Relaxed structures: Sr2Si

In Sr2Si, every Si atom was replaced by Sn or Pb. Each began in the structure of Sr2Si, and the atoms and the lattice relaxed within its symmetry.

Sr2Sn (Fm-3m), relaxed in LDA (GPAW):
{"group": "Fm-3m", "cell": {"a": 7.81}, "sites": [["Sn", "4a", 0, 0, 0], ["Sr", "8c", 0.25, 0.25, 0.25]]}

Sr2Pb (Fm-3m), relaxed in LDA (GPAW):
{"group": "Fm-3m", "cell": {"a": 7.865}, "sites": [["Pb", "4a", 0, 0, 0], ["Sr", "8c", 0.25, 0.25, 0.25]]}
